Relaxed structures: Fe2NiSi

Films of Fe2NiSi with (110) faces were cut to different thicknesses. Each has the bulk's composition, and bare surfaces. The in-plane lattice was held at the bulk's, and all atoms relaxed.

The (110) surface of Fe2NiSi (F-43m), 3.9 Å film, spin-polarized, relaxed in PBEsol (VASP):
8
Lattice="5.5645 0 0 0 3.9347 0 0 0 14.9679" pbc="T T F"
Fe 1.373 0 6.391
Si 4.175 0 6.512
Fe 2.867 1.967 6.599
Ni 5.496 1.967 6.583
Fe 0.084 0 8.369
Ni 2.714 0 8.385
Si 1.393 1.967 8.456
Fe 4.155 1.967 8.577

The (110) surface of Fe2NiSi (F-43m), 5.9 Å film, spin-polarized, relaxed in PBEsol (VASP):
12
Lattice="5.5645 0 0 0 3.9347 0 0 0 16.9358" pbc="T T F"
Fe 1.385 0 6.435
Si 4.168 0 6.522
Fe 2.818 1.967 6.568
Ni 5.55 1.967 6.575
Fe 0.026 0 8.468
Ni 2.738 0 8.468
Si 1.399 1.967 8.468
Fe 4.164 1.967 8.468
Si 4.168 0 10.414
Fe 2.818 1.967 10.368
Ni 5.55 1.967 10.36
Fe 1.385 0 10.501

The (110) surface of Fe2NiSi (F-43m), 7.9 Å film, spin-polarized, relaxed in PBEsol (VASP):
16
Lattice="5.5645 0 0 0 3.9347 0 0 0 18.9037" pbc="T T F"
Fe 1.388 0 6.447
Si 4.173 0 6.497
Fe 2.825 1.967 6.569
Ni 5.545 1.967 6.572
Ni 2.77 0 8.466
Fe 5.564 0 8.464
Si 1.39 1.967 8.453
Fe 4.167 1.967 8.483
Fe 1.385 0 10.421
Fe 2.782 1.967 10.44
Ni 5.552 1.967 10.438
Si 4.173 0 10.451
Fe 0.043 0 12.335
Ni 2.763 0 12.332
Si 1.39 1.967 12.406
Fe 4.17 1.967 12.457
